Relaxed structures: InGa2BN4

In InGa2BN4, every N atom was replaced by P, As or Sb. Each began in the structure of InGa2BN4, and the atoms and the lattice relaxed within its symmetry.

InGa2BN4 (P-4m2), unstable to distortion according to a learned potential, relaxed in r2SCAN (VASP):
{"group": "P-4m2", "cell": {"a": 3.067, "c": 9.167}, "sites": [["B", "1a", 0, 0, 0], ["Ga", "2f", 0.5, 0.5, 0.2161], ["In", "1d", 0, 0, 0.5], ["N", "2g", 0, 0.5, 0.0874], ["N", "2g", 0, 0.5, 0.658]]}

InGa2BN4 (P-4m2), unstable to distortion according to a learned potential, relaxed in PBEsol (VASP):
{"group": "P-4m2", "cell": {"a": 3.056, "c": 9.148}, "sites": [["B", "1a", 0, 0, 0], ["Ga", "2f", 0.5, 0.5, 0.2158], ["In", "1d", 0, 0, 0.5], ["N", "2g", 0, 0.5, 0.0866], ["N", "2g", 0, 0.5, 0.6583]]}

InGa2BN4 (P-4m2), unstable to distortion according to a learned potential, relaxed in MS1 (VASP):
{"group": "P-4m2", "cell": {"a": 3.061, "c": 9.194}, "sites": [["B", "1a", 0, 0, 0], ["Ga", "2f", 0.5, 0.5, 0.2161], ["In", "1d", 0, 0, 0.5], ["N", "2g", 0, 0.5, 0.0878], ["N", "2g", 0, 0.5, 0.6592]]}

InGa2BP4 (P-4m2), relaxed in r2SCAN (VASP):
{"group": "P-4m2", "cell": {"a": 3.728, "c": 10.999}, "sites": [["B", "1a", 0, 0, 0], ["Ga", "2f", 0.5, 0.5, 0.2246], ["In", "1d", 0, 0, 0.5], ["P", "2g", 0, 0.5, 0.0959], ["P", "2g", 0, 0.5, 0.65]]}

InGa2BP4 (P-4m2), relaxed in PBEsol (VASP):
{"group": "P-4m2", "cell": {"a": 3.712, "c": 10.961}, "sites": [["B", "1a", 0, 0, 0], ["Ga", "2f", 0.5, 0.5, 0.2239], ["In", "1d", 0, 0, 0.5], ["P", "2g", 0, 0.5, 0.0946], ["P", "2g", 0, 0.5, 0.6503]]}

InGa2BP4 (P-4m2), relaxed in MS1 (VASP):
{"group": "P-4m2", "cell": {"a": 3.719, "c": 11.067}, "sites": [["B", "1a", 0, 0, 0], ["Ga", "2f", 0.5, 0.5, 0.224], ["In", "1d", 0, 0, 0.5], ["P", "2g", 0, 0.5, 0.0958], ["P", "2g", 0, 0.5, 0.6504]]}

InGa2BAs4 (P-4m2), relaxed in PBEsol (VASP):
{"group": "P-4m2", "cell": {"a": 3.882, "c": 11.383}, "sites": [["As", "2g", 0, 0.5, 0.0964], ["As", "2g", 0, 0.5, 0.6486], ["B", "1a", 0, 0, 0], ["Ga", "2f", 0.5, 0.5, 0.2254], ["In", "1d", 0, 0, 0.5]]}

InGa2BAs4 (P-4m2), relaxed in MS1 (VASP):
{"group": "P-4m2", "cell": {"a": 3.903, "c": 11.445}, "sites": [["As", "2g", 0, 0.5, 0.0971], ["As", "2g", 0, 0.5, 0.6486], ["B", "1a", 0, 0, 0], ["Ga", "2f", 0.5, 0.5, 0.2253], ["In", "1d", 0, 0, 0.5]]}

InGa2BSb4 (P-4m2), relaxed in PBEsol (VASP):
{"group": "P-4m2", "cell": {"a": 4.208, "c": 12.208}, "sites": [["B", "1a", 0, 0, 0], ["Ga", "2f", 0.5, 0.5, 0.2262], ["In", "1d", 0, 0, 0.5], ["Sb", "2g", 0, 0.5, 0.0976], ["Sb", "2g", 0, 0.5, 0.647]]}

InGa2BSb4 (P-4m2), relaxed in MS1 (VASP):
{"group": "P-4m2", "cell": {"a": 4.224, "c": 12.303}, "sites": [["B", "1a", 0, 0, 0], ["Ga", "2f", 0.5, 0.5, 0.2282], ["In", "1d", 0, 0, 0.5], ["Sb", "2g", 0, 0.5, 0.0994], ["Sb", "2g", 0, 0.5, 0.6456]]}
